Relaxed structures: RbNbO3

Biaxial strain was applied to RbNbO3 in the (001) plane. Positive strain is tensile. The atoms and the rest of the lattice relaxed, so that the only stress is the imposed one.

RbNbO3 (Amm2), -1% biaxial strain in the (001) plane, relaxed in PBEsol (VASP):
{"group": "Amm2", "cell": {"a": 3.945, "b": 5.736, "c": 5.857}, "sites": [["Nb", "2a", 0, 0, 0.994], ["O", "2b", 0.5, 0, 0.0352], ["O", "4d", 0, 0.2439, 0.7826], ["Rb", "2b", 0.5, 0, 0.5135]]}

RbNbO3 (Amm2), +1% biaxial strain in the (001) plane, relaxed in PBEsol (VASP):
{"group": "Amm2", "cell": {"a": 4.024, "b": 5.852, "c": 5.79}, "sites": [["Nb", "2a", 0, 0, 0.9945], ["O", "2b", 0.5, 0, 0.0316], ["O", "4d", 0, 0.2419, 0.7842], ["Rb", "2b", 0.5, 0, 0.5134]]}

RbNbO3 (Amm2), +2% biaxial strain in the (001) plane, relaxed in PBEsol (VASP):
{"group": "Amm2", "cell": {"a": 4.064, "b": 5.91, "c": 5.765}, "sites": [["Nb", "2a", 0, 0, 0.9943], ["O", "2b", 0.5, 0, 0.0304], ["O", "4d", 0, 0.2406, 0.7851], ["Rb", "2b", 0.5, 0, 0.5132]]}

RbNbO3 (Amm2), +2% biaxial strain in the (001) plane, other dimensions held, relaxed in PBEsol (VASP):
{"group": "Amm2", "cell": {"a": 4.064, "b": 5.91, "c": 5.821}, "sites": [["Nb", "2a", 0, 0, 0.9928], ["O", "2b", 0.5, 0, 0.0309], ["O", "4d", 0, 0.2399, 0.7859], ["Rb", "2b", 0.5, 0, 0.5124]]}
